Relaxed structures: ZrTe5

In ZrTe5, a fraction x of the Zr atoms was replaced by Sn. Every composition used one cell of 12 atoms with 2 of these sites, and the atoms and the lattice relaxed.

ZrSnTe10 (Amm2), unstable to distortion according to a learned potential, relaxed in rev-vdW-DF2 (VASP):
{"group": "Amm2", "cell": {"a": 13.957, "b": 3.941, "c": 14.964}, "sites": [["Sn", "2b", 0.5, 0, 0.1837], ["Te", "2a", 0, 0, 0.1701], ["Te", "2b", 0.5, 0, 0.8406], ["Te", "4c", 0.1025, 0, 0.4327], ["Te", "4c", 0.1825, 0, 0.7149], ["Te", "4c", 0.3051, 0, 0.3035], ["Te", "4c", 0.401, 0, 0.5406], ["Zr", "2a", 0, 0, 0.8221]]}

SnTe5 (Cmcm), unstable to distortion according to a learned potential, relaxed in r2SCAN+rVV10 (VASP):
{"group": "Cmcm", "cell": {"a": 4.238, "b": 16.297, "c": 11.868}, "sites": [["Sn", "4c", 0, 0.1405, 0.75], ["Te", "4c", 0, 0.1637, 0.25], ["Te", "8f", 0, 0.2895, 0.573], ["Te", "8f", 0, 0.4613, 0.1264]]}

SnTe5 (Cmcm), unstable to distortion according to a learned potential, relaxed in rev-vdW-DF2 (VASP):
{"group": "Cmcm", "cell": {"a": 4.212, "b": 15.955, "c": 12.093}, "sites": [["Sn", "4c", 0, 0.1509, 0.75], ["Te", "4c", 0, 0.167, 0.25], ["Te", "8f", 0, 0.2997, 0.5665], ["Te", "8f", 0, 0.4617, 0.1295]]}
